Relaxed structures: Sc2InN3

In Sc2InN3, every In atom was replaced by Al or Ga. Each began in the structure of Sc2InN3, and the atoms and the lattice relaxed within its symmetry.

Sc2InN3 (P-3m1), relaxed in PBEsol (VASP):
{"group": "P-3m1", "cell": {"a": 3.222, "c": 7.779}, "sites": [["In", "1b", 0, 0, 0.5], ["N", "1a", 0, 0, 0], ["N", "2d", "1/3", "2/3", 0.324], ["Sc", "2d", "1/3", "2/3", 0.8345]]}

Sc2AlN3 (P-3m1), relaxed in PBEsol (VASP):
{"group": "P-3m1", "cell": {"a": 3.078, "c": 7.485}, "sites": [["Al", "1b", 0, 0, 0.5], ["N", "1a", 0, 0, 0], ["N", "2d", "1/3", "2/3", 0.3497], ["Sc", "2d", "1/3", "2/3", 0.8249]]}

Sc2GaN3 (P-3m1), relaxed in PBEsol (VASP):
{"group": "P-3m1", "cell": {"a": 3.128, "c": 7.503}, "sites": [["Ga", "1b", 0, 0, 0.5], ["N", "1a", 0, 0, 0], ["N", "2d", "1/3", "2/3", 0.3427], ["Sc", "2d", "1/3", "2/3", 0.8263]]}

Sc2GaN3 (P-3m1), held on the lattice of Sc2InN3, relaxed in PBEsol (VASP):
{"group": "P-3m1", "cell": {"a": 3.222, "c": 7.779}, "sites": [["Ga", "1b", 0, 0, 0.5], ["N", "1a", 0, 0, 0], ["N", "2d", "1/3", "2/3", 0.3413], ["Sc", "2d", "1/3", "2/3", 0.827]]}

Sc2GaN3 (P-3m1), held on the lattice of Sc2InN3, relaxed in LDA (CP2K):
{"group": "P-3m1", "cell": {"a": 3.198, "c": 7.707}, "sites": [["Ga", "1b", 0, 0, 0.5], ["N", "1a", 0, 0, 0], ["N", "2d", "1/3", "2/3", 0.3407], ["Sc", "2d", "1/3", "2/3", 0.8271]]}
